Relaxed structures: InGa5N6

Biaxial strain was applied to InGa5N6 in the (11-20) plane. Positive strain is tensile. Indices refer to the conventional cell of the ordered crystal (R3). On the hexagonal axes of the simpler crystal in which Ga and In aren't told apart, (11-20) is of the type {10-10}. The atoms and the rest of the lattice relaxed, so that the only stress is the imposed one.

InGa5N6 (R3), -0.8% biaxial strain in the (11-20) plane, relaxed in PBE (VASP):
12
Lattice="4.5974 -3.0786 2.8556 0.809 -6.1565 -0.0002 4.5976 -3.0788 -2.8561" pbc="T T T"
Ga 4.974 -6.176 -1.904
N 6.133 -7.76 -1.836
N 7.898 -9.721 -0.007
Ga 6.646 -8.181 -0.002
N 4.658 -5.735 -0.007
In 3.31 -4.074 -0.005
N 1.285 -1.581 -0.006
Ga 0.018 -0.022 -0.002
N 7.511 -6.64 0.812
Ga 6.277 -5.117 0.924
N 5.065 -8.627 1.047
Ga 3.749 -7.171 0.984

InGa5N6 (R3), +0.8% biaxial strain in the (11-20) plane, relaxed in PBE (VASP):
12
Lattice="4.6718 -3.1285 2.8272 0.8221 -6.2558 0.0003 4.6715 -3.1282 -2.8265" pbc="T T T"
Ga 5.059 -6.279 -1.888
N 6.23 -7.878 -1.833
N 8.023 -9.875 0.007
Ga 6.755 -8.315 0.002
N 4.733 -5.825 0.007
In 3.373 -4.152 0.005
N 1.298 -1.598 0.006
Ga 0.016 -0.02 0.002
N 7.628 -6.744 0.793
Ga 6.382 -5.205 0.915
N 5.141 -8.764 1.019
Ga 3.813 -7.292 0.97

InGa5N6 (R3), +1.6% biaxial strain in the (11-20) plane, relaxed in PBE (VASP):
12
Lattice="4.709 -3.1535 2.8141 0.8286 -6.3055 0.0008 4.7085 -3.1529 -2.8124" pbc="T T T"
Ga 5.101 -6.33 -1.88
N 6.28 -7.938 -1.831
N 8.086 -9.953 0.014
Ga 6.81 -8.382 0.005
N 4.77 -5.87 0.014
In 3.404 -4.191 0.01
N 1.306 -1.608 0.012
Ga 0.014 -0.018 0.003
N 7.686 -6.796 0.785
Ga 6.434 -5.248 0.912
N 5.179 -8.832 1.006
Ga 3.844 -7.352 0.965

InGa5N6 (R3), +1.6% biaxial strain in the (11-20) plane, other dimensions held, relaxed in PBE (VASP):
12
Lattice="4.7087 -3.1532 2.8409 0.8286 -6.3055 0 4.7087 -3.1532 -2.8409" pbc="T T T"
Ga 5.1 -6.329 -1.897
N 6.281 -7.94 -1.844
N 8.088 -9.955 0.007
Ga 6.809 -8.381 0.002
N 4.77 -5.871 0.008
In 3.401 -4.187 0.005
N 1.307 -1.609 0.007
Ga 0.013 -0.017 0.002
N 7.688 -6.798 0.797
Ga 6.432 -5.247 0.919
N 5.181 -8.834 1.021
Ga 3.844 -7.35 0.974
